CuAgB2H8 (P3m1)

This crystal was modelled from LiAgB2H8 (P3m1; itself made from LiBH4 by substitution) by replacing Li by Cu.

Structure relaxed by PBEsol in the program Quantum ESPRESSO. Also run on that structure: G0W0@PBE (VASP) and rSCAN (GPAW). Relaxed separately: the machine-learned potential PET-MAD-S 1.6.

Computing times, on virtual CPUs of a shared server
Method | k-points | One run
PBEsol (Quantum ESPRESSO) | 7×7×3 | 5.8 min on 1 CPU
rSCAN (GPAW) | 7×7×3 | not given
G0W0@PBE (VASP) | 3×3×2 | not given
PET-MAD-S 1.6 | n/a | under 1 s on 1 CPU
One run is the wall time to compute the 12-atom cell from scratch, at fixed geometry with those k-points, plus any analysis of its bands, orbitals and charges, which differs between methods.

A machine-learned potential finds that this structure, once disturbed, distorts and gains at least 65 meV per atom. The G0W0@PBE gap is rough, as its k-mesh is coarse.

The crystal is trigonal, P3m1 (No. 156), with a = 4.048 Å, c = 7.528 Å. Its sites are H 1b (1/3, 2/3, 0.353), 1c (2/3, 1/3, 0.882), 3d (0.1657, 0.3315, 0.574), 3d (0.3315, 0.1657, 0.107); Cu 1b (1/3, 2/3, 0.122); B 1b (1/3, 2/3, 0.517), 1c (2/3, 1/3, 0.047); Ag 1c (2/3, 1/3, 0.627). Cu has 7 H at 1.74 to 2.03 Å.

Property | Method and value
Band gap (eV) | PBEsol gives 2.52, G0W0@PBE gives 3.75, rSCAN gives 2.77
Formation energy (eV/atom) | PBEsol gives 0.105, PET-MAD-S 1.6 gives 0.179
Volume per atom (Å³) | PBEsol gives 8.90, PET-MAD-S 1.6 gives 9.39
Harmonic-mean electron mass (m_e) | PBEsol gives 0.610

In PBEsol the gap is direct; the valence edge is mainly Cu d.

At 0 K, PET-MAD-S 1.6 finds it unstable, with imaginary vibration at the zone centre (down to 749i cm⁻¹). In PBEsol it is unstable against its elements.